Relaxed structures: Ca3BN3

Films of Ca3BN3 with (110) faces were cut to different thicknesses. Each has the bulk's composition, and bare surfaces. The in-plane lattice was held at the bulk's, and all atoms relaxed.

Ca3BN3 (P4/mmm), relaxed in PBE (Quantum ESPRESSO):
{"group": "P4/mmm", "cell": {"a": 3.567, "c": 8.159}, "sites": [["B", "1b", 0, 0, 0.5], ["Ca", "1a", 0, 0, 0], ["Ca", "2h", 0.5, 0.5, 0.2766], ["N", "1c", 0.5, 0.5, 0], ["N", "2g", 0, 0, 0.334]]}

The (110) surface of Ca3BN3 (P4/mmm), 5.1 Å film, relaxed in PBE (Quantum ESPRESSO):
14
Lattice="8.1607 0 0 0 5.044 0 0 0 15.5251" pbc="T T F"
Ca 2.233 0 6.52
Ca 5.928 0 6.52
B 4.08 2.522 6.514
N 0 0 6.607
Ca 0 2.522 6.561
N 2.719 2.522 6.557
N 5.441 2.522 6.557
N 0 2.522 8.918
Ca 0 0 8.964
N 2.719 0 8.968
B 4.08 0 9.011
N 5.441 0 8.968
Ca 2.233 2.522 9.005
Ca 5.928 2.522 9.005

The (110) surface of Ca3BN3 (P4/mmm), 7.6 Å film, relaxed in PBE (Quantum ESPRESSO):
21
Lattice="8.1607 0 0 0 5.044 0 0 0 18.0501" pbc="T T F"
Ca 2.214 0 6.495
Ca 5.947 0 6.495
N 2.719 2.522 6.542
B 4.08 2.522 6.494
N 5.441 2.522 6.542
N 0 0 6.586
Ca 0 2.522 6.623
Ca 0 0 9.025
N 2.725 0 9.025
B 4.08 0 9.025
N 5.436 0 9.025
N 0 2.522 9.025
Ca 2.302 2.522 9.025
Ca 5.859 2.522 9.025
Ca 0 2.522 11.427
N 0 0 11.464
N 2.719 2.522 11.508
N 5.441 2.522 11.508
Ca 2.214 0 11.555
Ca 5.947 0 11.555
B 4.08 2.522 11.556

The (110) surface of Ca3BN3 (P4/mmm), 10.1 Å film, relaxed in PBE (Quantum ESPRESSO):
28
Lattice="8.1607 0 0 0 5.044 0 0 0 20.5752" pbc="T T F"
Ca 2.21 0 6.495
Ca 5.951 0 6.495
N 2.72 2.522 6.549
B 4.08 2.522 6.5
N 5.441 2.522 6.549
N 0 0 6.597
Ca 0 2.522 6.621
N 2.726 0 9.015
B 4.08 0 9.007
N 5.435 0 9.015
N 0 2.522 9.008
Ca 2.284 2.522 9.016
Ca 5.877 2.522 9.016
Ca 0 0 9.059
Ca 0 2.522 11.517
N 0 0 11.567
Ca 2.284 0 11.559
Ca 5.877 0 11.559
N 2.726 2.522 11.561
B 4.08 2.522 11.568
N 5.435 2.522 11.561
Ca 0 0 13.954
N 2.72 0 14.027
N 5.441 0 14.027
N 0 2.522 13.978
B 4.08 0 14.075
Ca 2.21 2.522 14.08
Ca 5.951 2.522 14.08

The (110) surface of Ca3BN3 (P4/mmm), 12.6 Å film, relaxed in PBE (Quantum ESPRESSO):
35
Lattice="8.1607 0 0 0 5.044 0 0 0 23.1002" pbc="T T F"
Ca 2.21 0 6.495
Ca 5.951 0 6.495
N 2.72 2.522 6.549
B 4.08 2.522 6.502
N 5.441 2.522 6.549
N 0 0 6.596
Ca 0 2.522 6.623
N 2.726 0 9.021
B 4.08 0 9.014
N 5.435 0 9.021
N 0 2.522 9.013
Ca 2.28 2.522 9.016
Ca 5.88 2.522 9.016
Ca 0 0 9.059
N 0 0 11.55
Ca 2.266 0 11.55
Ca 5.895 0 11.55
Ca 0 2.522 11.55
N 2.726 2.522 11.55
B 4.08 2.522 11.55
N 5.434 2.522 11.55
Ca 0 0 14.041
N 2.726 0 14.079
B 4.08 0 14.087
N 5.435 0 14.079
N 0 2.522 14.088
Ca 2.28 2.522 14.085
Ca 5.88 2.522 14.085
N 0 0 16.505
Ca 0 2.522 16.477
Ca 2.21 0 16.605
Ca 5.951 0 16.605
N 2.72 2.522 16.551
B 4.08 2.522 16.599
N 5.441 2.522 16.551
